Crystal record: Hf3ZrSe5Te3 (Pm)

The starting structure is that of HfSe2 (P-3m1), with 3/8 of the Se replaced by Te and 1/4 of the Hf replaced by Zr in one ordered arrangement.

The geometry is from PBE+D3(BJ) (VASP, 450 eV cutoff) under symmetry constraints. Values from the machine-learned potential PET-MAD-S 1.6+D3(BJ) and r2SCAN+rVV10 (VASP) follow a separate relaxation.

Computing times, on virtual CPUs of a shared server
Method | k-points | One run
PBE+D3(BJ) (VASP) | 4×7×2 | 4 min on 1 CPU
r2SCAN+rVV10 (VASP) | 4×7×2 | 4.6 min on 12 CPUs
HSE06 (VASP) | 2×4×1 | 6 min on 2 CPUs
PET-MAD-S 1.6+D3(BJ) | n/a | under 1 s on 1 CPU
One run is the wall time to compute the 12-atom cell from scratch, at fixed geometry with those k-points, plus any analysis of its bands, orbitals and charges, which differs between methods.

data_Hf3ZrSe5Te3
_symmetry_space_group_name_H-M 'Pm'
_symmetry_Int_Tables_number 6
_cell_length_a 6.525
_cell_length_b 3.79
_cell_length_c 12.628
_cell_angle_alpha 90
_cell_angle_beta 90.24
_cell_angle_gamma 90
loop_
_atom_site_label
_atom_site_fract_x
_atom_site_fract_y
_atom_site_fract_z
Se1 0.1668 0.5 0.6297
Se2 0.1708 0.5 0.1259
Se3 0.6686 0 0.6307
Se4 0.8309 0.5 0.8775
Se5 0.6618 0 0.1274
Zr1 0.9958 0 0.0031
Te1 0.3328 0 0.8567
Te2 0.3337 0 0.362
Te3 0.8331 0.5 0.3614
Hf1 0.0004 0 0.5102
Hf2 0.5043 0.5 0.0046
Hf3 0.5009 0.5 0.5109

Zr has 5 Se at 2.69 to 2.70 and 1 Te at 2.88 Å.

At 0 K, PET-MAD-S 1.6+D3(BJ) finds no imaginary vibration in a supercell of 48 atoms.

Property | PBE+D3(BJ) | PET-MAD-S 1.6+D3(BJ) | r2SCAN+rVV10
Formation energy (eV/atom) | −1.139 | −1.351 | n/a
Volume per atom (Å³) | 26.02 | 27.09 | 27.59
Bulk modulus (GPa) | n/a | 30 | n/a

It has no band gap in PBE+D3(BJ).